Computed properties of CoZnSn (Amm2)

The starting structure is a calculated one from the Alexandria database (agm002057565).

Structure relaxed by r2SCAN in the program VASP. Also run on that structure: WC (GPAW). Relaxed separately: PBEsol (VASP) and the machine-learned potential MACE-MPA-0.

Computing times, on virtual CPUs of a shared Intel Xeon server
Method | k-points | One run
r2SCAN (VASP) | 8×8×8 | not given
r2SCAN (GPAW) | 8×8×8 | 3.3 min on 8 CPUs
PBEsol (VASP) | 8×8×8 | not given
WC (GPAW) | 8×8×8 | 8.5 min on 2 CPUs
SCAN (VASP) | 8×8×8 | not given
rMS-RPBEl (VASP) | 8×8×8 | not given
MACE-MPA-0 | n/a | under 1 s on 1 CPU
PBEsol+DMFT (w2dynamics) | 8×8×8 | not given
One run is the wall time to compute the 6-atom cell from scratch, at fixed geometry with those k-points, plus any analysis of its bands, orbitals and charges, which differs between methods. DMFT's k-points and times are for primitive cells, which can have fewer atoms, and one run covers its bands and all the iterations of its loop.

The properties listed below are for a state with no moment on Co. The density of states is a broadened average over interpolated bands, and can be 20% or more from the value at the Fermi level itself.

Orthorhombic, Amm2 (No. 38), with a = 4.253 Å, b = 5.476 Å, c = 8.587 Å
Co 4d (0, 0.253, 0.500)
Zn 2a (0, 0, 0.759), 2b (1/2, 0, 0.967)
Sn 2a (0, 0, 0.247), 2b (1/2, 0, 0.532)

At 0 K, MACE-MPA-0 finds no imaginary vibration in a supercell of 48 atoms. In r2SCAN it is unstable against its elements.

Property | Method and value
Formation energy (eV/atom) | r2SCAN gives 0.034, PBEsol gives −0.097, MACE-MPA-0 gives −0.079
Volume per atom (Å³) | r2SCAN gives 16.67, PBEsol gives 16.38, MACE-MPA-0 gives 17.07
Bulk modulus (GPa) | MACE-MPA-0 gives 104
Density of states within 0.4 eV of E_F (states/eV per atom) | r2SCAN gives 0.59, PBEsol gives 0.63, WC gives 0.64

It has no band gap in r2SCAN, and the states at the Fermi level are mainly Co d. Dynamical mean-field theory (PBEsol+DMFT in w2dynamics; U = 7.3 eV and J = 0.88 eV on Co d) describes the paramagnet at 600 K. Such results depend on U and J. The paramagnet is a Fermi liquid. It has a mass enhancement of 1.3 and no large unscreened d moment.